Crystal record: CaTi3O6 (P4/mmm)

This crystal was modelled from BaTi3O6 (P4/mmm; itself made from LaAlO3 by substitution) by replacing Ba by Ca.

Structure relaxed by PBEsol in the program VASP. Relaxed separately: the machine-learned potential MACE-MPA-0.

Computing times, on virtual CPUs of a shared server
Method | k-points | One run
PBEsol (VASP) | 9×9×5 | 4.6 min on 2 CPUs
MACE-MPA-0 | n/a | under 1 s on 1 CPU
One run is the wall time to compute the 10-atom cell from scratch, at fixed geometry with those k-points, plus any analysis of its bands, orbitals and charges, which differs between methods.

A machine-learned potential finds that this structure, once disturbed, distorts and gains at least 258 meV per atom. The density of states is a broadened average over interpolated bands, and can be 20% or more from the value at the Fermi level itself. PBEsol often misses the gap of magnetic compounds like this one. The spins were started parallel, and another order may lie lower.

The crystal is tetragonal (P4/mmm). Its primitive cell in fractional coordinates:
a, b, c = 3.82, 3.82, 7.635 Å; α, β, γ = 90°, 90°, 90°
O 0.5 0 0.7599
O 0 0.5 0.7599
O 0 0 0
O 0.5 0 0.2401
O 0 0.5 0.2401
O 0 0 0.5
Ti 0 0 0.7534
Ti 0.5 0.5 0
Ti 0 0 0.2466
Ca 0.5 0.5 0.5

At 0 K, MACE-MPA-0 finds it unstable, with imaginary vibration at the zone centre (down to 192i cm⁻¹).

Method | Formation energy (eV/atom) | Spin moment per atom (μB) | Volume per atom (Å³) | Density of states at E_F (states/eV per atom)
PBEsol | −2.760 | 0.19 | 11.14 | 0.41
MACE-MPA-0 | −2.799 | n/a | 11.66 | n/a

It has no band gap in PBEsol, and the states at the Fermi level are mainly Ti d.